Relaxed structures: Au6CuAl2

Biaxial strain was applied to Au6CuAl2 in the (001) plane. Positive strain is tensile. Indices refer to the conventional cell of the ordered crystal (C2/m). The atoms and the rest of the lattice relaxed, so that the only stress is the imposed one.

Au6CuAl2 (C2/m), relaxed in PBEsol (Quantum ESPRESSO):
{"group": "C2/m", "cell": {"a": 10.054, "b": 4.702, "c": 7.585, "beta": 126.85}, "sites": [["Al", "4i", 0.1237, 0, 0.4515], ["Au", "4i", 0.0477, 0.5, 0.2118], ["Au", "4i", 0.1795, 0.5, 0.6587], ["Au", "4i", 0.1889, 0, 0.8636], ["Cu", "2a", 0, 0, 0]]}

Au6CuAl2 (C2/m), +1.2% biaxial strain in the (001) plane, relaxed in r2SCAN (VASP) (doubtful):
{"group": "C2/m", "cell": {"a": 10.354, "b": 4.778, "c": 7.59, "beta": 127.72}, "sites": [["Al", "4i", 0.129, 0, 0.4581], ["Au", "4i", 0.0428, 0.5, 0.2093], ["Au", "4i", 0.1801, 0, 0.8566], ["Au", "4i", 0.1842, 0.5, 0.6604], ["Cu", "2a", 0, 0, 0]]}

Au6CuAl2 (C2/m), +1.2% biaxial strain in the (001) plane, relaxed in PBEsol (Quantum ESPRESSO):
{"group": "C2/m", "cell": {"a": 10.175, "b": 4.758, "c": 7.514, "beta": 127.3}, "sites": [["Al", "4i", 0.1246, 0, 0.452], ["Au", "4i", 0.0483, 0.5, 0.2124], ["Au", "4i", 0.1797, 0.5, 0.6601], ["Au", "4i", 0.1882, 0, 0.8637], ["Cu", "2a", 0, 0, 0]]}

Au6CuAl2 (C2/m), +2.4% biaxial strain in the (001) plane, relaxed in r2SCAN (VASP) (doubtful):
{"group": "C2/m", "cell": {"a": 10.476, "b": 4.835, "c": 7.557, "beta": 128.41}, "sites": [["Al", "4i", 0.1315, 0, 0.461], ["Au", "4i", 0.0409, 0.5, 0.2089], ["Au", "4i", 0.1779, 0, 0.8554], ["Au", "4i", 0.1852, 0.5, 0.6625], ["Cu", "2a", 0, 0, 0]]}

Au6CuAl2 (C2/m), +2.4% biaxial strain in the (001) plane, relaxed in PBEsol (Quantum ESPRESSO):
{"group": "C2/m", "cell": {"a": 10.296, "b": 4.815, "c": 7.484, "beta": 127.96}, "sites": [["Al", "4i", 0.1262, 0, 0.4534], ["Au", "4i", 0.0474, 0.5, 0.2124], ["Au", "4i", 0.1802, 0.5, 0.6617], ["Au", "4i", 0.187, 0, 0.8629], ["Cu", "2a", 0, 0, 0]]}

Au6CuAl2 (C2/m), +3.6% biaxial strain in the (001) plane, relaxed in r2SCAN (VASP) (doubtful):
{"group": "C2/m", "cell": {"a": 10.599, "b": 4.892, "c": 7.544, "beta": 129.13}, "sites": [["Al", "4i", 0.1351, 0, 0.465], ["Au", "4i", 0.0365, 0.5, 0.2069], ["Au", "4i", 0.1747, 0, 0.8528], ["Au", "4i", 0.1863, 0.5, 0.6645], ["Cu", "2a", 0, 0, 0]]}

Au6CuAl2 (C2/m), +3.6% biaxial strain in the (001) plane, relaxed in PBEsol (Quantum ESPRESSO):
{"group": "C2/m", "cell": {"a": 10.416, "b": 4.871, "c": 7.477, "beta": 128.73}, "sites": [["Al", "4i", 0.1288, 0, 0.4561], ["Au", "4i", 0.0445, 0.5, 0.2112], ["Au", "4i", 0.1809, 0.5, 0.6634], ["Au", "4i", 0.1848, 0, 0.8612], ["Cu", "2a", 0, 0, 0]]}

Au6CuAl2 (C2/m), +3.6% biaxial strain in the (001) plane, other dimensions held, relaxed in r2SCAN (VASP) (doubtful):
{"group": "C2/m", "cell": {"a": 10.599, "b": 4.892, "c": 7.769, "beta": 128.27}, "sites": [["Al", "4i", 0.1368, 0, 0.4692], ["Au", "4i", 0.0252, 0.5, 0.1984], ["Au", "4i", 0.1691, 0, 0.8437], ["Au", "4i", 0.1896, 0.5, 0.6595], ["Cu", "2a", 0, 0, 0]]}

Au6CuAl2 (C2/m), +3.6% biaxial strain in the (001) plane, other dimensions held, relaxed in PBEsol (Quantum ESPRESSO):
{"group": "C2/m", "cell": {"a": 10.416, "b": 4.871, "c": 7.685, "beta": 127.83}, "sites": [["Al", "4i", 0.1281, 0, 0.4562], ["Au", "4i", 0.0437, 0.5, 0.2094], ["Au", "4i", 0.1816, 0.5, 0.6594], ["Au", "4i", 0.1835, 0, 0.8597], ["Cu", "2a", 0, 0, 0]]}
